Relaxed structures: MgCdZn2O4

Biaxial strain was applied to MgCdZn2O4 in the (0001) plane. Positive strain is tensile. The atoms and the rest of the lattice relaxed, so that the only stress is the imposed one.

MgCdZn2O4 (P3m1), -0.5% biaxial strain in the (0001) plane, relaxed in PBE (VASP):
{"group": "P3m1", "cell": {"a": 3.337, "c": 11.059}, "sites": [["Cd", "1a", 0, 0, 0.0054], ["Mg", "1a", 0, 0, 0.4976], ["O", "1a", 0, 0, 0.2081], ["O", "1a", 0, 0, 0.6774], ["O", "1b", "1/3", "2/3", 0.4451], ["O", "1c", "2/3", "1/3", 0.9147], ["Zn", "1b", "1/3", "2/3", 0.2652], ["Zn", "1c", "2/3", "1/3", 0.7364]]}

MgCdZn2O4 (P3m1), -1% biaxial strain in the (0001) plane, relaxed in PBE (VASP):
{"group": "P3m1", "cell": {"a": 3.32, "c": 11.105}, "sites": [["Cd", "1a", 0, 0, 0.0061], ["Mg", "1a", 0, 0, 0.498], ["O", "1a", 0, 0, 0.2076], ["O", "1a", 0, 0, 0.6769], ["O", "1b", "1/3", "2/3", 0.4447], ["O", "1c", "2/3", "1/3", 0.9142], ["Zn", "1b", "1/3", "2/3", 0.2657], ["Zn", "1c", "2/3", "1/3", 0.7369]]}

MgCdZn2O4 (P3m1), -1.5% biaxial strain in the (0001) plane, relaxed in PBE (VASP):
{"group": "P3m1", "cell": {"a": 3.303, "c": 11.151}, "sites": [["Cd", "1a", 0, 0, 0.0067], ["Mg", "1a", 0, 0, 0.4985], ["O", "1a", 0, 0, 0.207], ["O", "1a", 0, 0, 0.6764], ["O", "1b", "1/3", "2/3", 0.4443], ["O", "1c", "2/3", "1/3", 0.9137], ["Zn", "1b", "1/3", "2/3", 0.2662], ["Zn", "1c", "2/3", "1/3", 0.7373]]}

MgCdZn2O4 (P3m1), -1.5% biaxial strain in the (0001) plane, other dimensions held, relaxed in PBE (VASP):
{"group": "P3m1", "cell": {"a": 3.303, "c": 11.013}, "sites": [["Cd", "1a", 0, 0, 0.0063], ["Mg", "1a", 0, 0, 0.4978], ["O", "1a", 0, 0, 0.208], ["O", "1a", 0, 0, 0.6769], ["O", "1b", "1/3", "2/3", 0.4451], ["O", "1c", "2/3", "1/3", 0.914], ["Zn", "1b", "1/3", "2/3", 0.2656], ["Zn", "1c", "2/3", "1/3", 0.7362]]}
